Relaxed structures: MnIrNiAl

In MnIrNiAl, every Mn atom was replaced by Fe, Co or Cu. Each began in the structure of MnIrNiAl, and the atoms and the lattice relaxed within its symmetry.

MnIrNiAl (Pmmm), spin-polarized, relaxed in MS-B86bl (VASP) (doubtful: it relaxed to a cell whose proportions differ from the given one's by over 8%):
{"group": "Pmmm", "cell": {"a": 3.015, "b": 4.107, "c": 4.199}, "sites": [["Al", "1g", 0, 0.5, 0.5], ["Ir", "1d", 0.5, 0, 0.5], ["Mn", "1a", 0, 0, 0], ["Ni", "1f", 0.5, 0.5, 0]]}

FeIrNiAl (Pmmm), spin-polarized, relaxed in MS-B86bl (VASP):
{"group": "Pmmm", "cell": {"a": 3.362, "b": 3.859, "c": 3.885}, "sites": [["Al", "1g", 0, 0.5, 0.5], ["Fe", "1a", 0, 0, 0], ["Ir", "1f", 0.5, 0.5, 0], ["Ni", "1d", 0.5, 0, 0.5]]}

CoIrNiAl (Pmmm), spin-polarized, relaxed in MS-B86bl (VASP):
{"group": "Pmmm", "cell": {"a": 3.572, "b": 3.628, "c": 3.792}, "sites": [["Al", "1g", 0, 0.5, 0.5], ["Co", "1a", 0, 0, 0], ["Ir", "1f", 0.5, 0.5, 0], ["Ni", "1d", 0.5, 0, 0.5]]}

CoIrNiAl (Pmmm), spin-polarized, relaxed in r2SCAN (VASP) (doubtful):
{"group": "Pmmm", "cell": {"a": 3.494, "b": 3.705, "c": 3.834}, "sites": [["Al", "1g", 0, 0.5, 0.5], ["Co", "1a", 0, 0, 0], ["Ir", "1d", 0.5, 0, 0.5], ["Ni", "1f", 0.5, 0.5, 0]]}

CuIrNiAl (Pmmm), relaxed in MS-B86bl (VASP):
{"group": "Pmmm", "cell": {"a": 2.988, "b": 4.045, "c": 4.071}, "sites": [["Al", "1g", 0, 0.5, 0.5], ["Cu", "1a", 0, 0, 0], ["Ir", "1d", 0.5, 0, 0.5], ["Ni", "1f", 0.5, 0.5, 0]]}

CuIrNiAl (Pmmm), relaxed in r2SCAN (VASP):
{"group": "Pmmm", "cell": {"a": 2.983, "b": 4.042, "c": 4.096}, "sites": [["Al", "1g", 0, 0.5, 0.5], ["Cu", "1a", 0, 0, 0], ["Ir", "1d", 0.5, 0, 0.5], ["Ni", "1f", 0.5, 0.5, 0]]}

CuIrNiAl (Pmmm), relaxed in HSE06 (our DFT code):
{"group": "Pmmm", "cell": {"a": 2.993, "b": 4.026, "c": 4.102}, "sites": [["Al", "1g", 0, 0.5, 0.5], ["Cu", "1a", 0, 0, 0], ["Ir", "1d", 0.5, 0, 0.5], ["Ni", "1f", 0.5, 0.5, 0]]}
